Relaxed structures: Nb3N5

A uniaxial stress strained Nb3N5 along [100]. Positive strain is tensile. The atoms and the rest of the lattice relaxed, so that the only stress is the imposed one.

Nb3N5 (Cmcm), +1.2% uniaxial strain along [100], relaxed in PBE (VASP):
{"group": "Cmcm", "cell": {"a": 3.934, "b": 10.271, "c": 10.3}, "sites": [["N", "4c", 0, 0.2372, 0.25], ["N", "8f", 0, 0.047, 0.6199], ["N", "8f", 0, 0.3106, 0.5744], ["Nb", "4c", 0, 0.2047, 0.75], ["Nb", "8f", 0, 0.1315, 0.0593]]}

Nb3N5 (Cmcm), +2.4% uniaxial strain along [100], relaxed in PBE (VASP):
{"group": "Cmcm", "cell": {"a": 3.98, "b": 10.218, "c": 10.268}, "sites": [["N", "4c", 0, 0.2383, 0.25], ["N", "8f", 0, 0.0472, 0.6201], ["N", "8f", 0, 0.3121, 0.5743], ["Nb", "4c", 0, 0.2066, 0.75], ["Nb", "8f", 0, 0.132, 0.0596]]}

Nb3N5 (Cmcm), +3.6% uniaxial strain along [100], relaxed in PBE (VASP):
{"group": "Cmcm", "cell": {"a": 4.027, "b": 10.167, "c": 10.238}, "sites": [["N", "4c", 0, 0.2393, 0.25], ["N", "8f", 0, 0.0473, 0.6203], ["N", "8f", 0, 0.3135, 0.5742], ["Nb", "4c", 0, 0.2083, 0.75], ["Nb", "8f", 0, 0.1325, 0.0599]]}

Nb3N5 (Cmcm), +3.6% uniaxial strain along [100], other dimensions held, relaxed in PBE (VASP):
{"group": "Cmcm", "cell": {"a": 4.027, "b": 10.325, "c": 10.336}, "sites": [["N", "4c", 0, 0.2391, 0.25], ["N", "8f", 0, 0.0473, 0.619], ["N", "8f", 0, 0.3119, 0.5754], ["Nb", "4c", 0, 0.2082, 0.75], ["Nb", "8f", 0, 0.1311, 0.0597]]}
